Relaxed structures: PbCdTe2

One point defect at a time was put into PbCdTe2: Pb-on-Cd antisite; Pb-on-Te antisite. The perfect cell has 28 atoms. Its lattice was held, and the atoms relaxed.

A neutral Pb-on-Te antisite in PbCdTe2 (R-3m), 28-atom cell, relaxed in PBEsol (VASP):
{"group": "R3", "cell": {"a": 11.658, "c": 21.474}, "sites": [["Cd", "3a", 0, 0, 0.3582], ["Cd", "9b", 0.0452, 0.2487, 0.023], ["Cd", "9b", 0.14, 0.7123, 0.3585], ["Pb", "3a", 0, 0, 0.0818], ["Pb", "3a", 0, 0, 0.8584], ["Pb", "9b", 0.0502, 0.2379, 0.5256], ["Pb", "9b", 0.1477, 0.7133, 0.8542], ["Te", "3a", 0, 0, 0.6173], ["Te", "9b", 0.0465, 0.2341, 0.7695], ["Te", "9b", 0.049, 0.2379, 0.2825], ["Te", "9b", 0.131, 0.7035, 0.6121], ["Te", "9b", 0.1429, 0.7124, 0.1026]]}
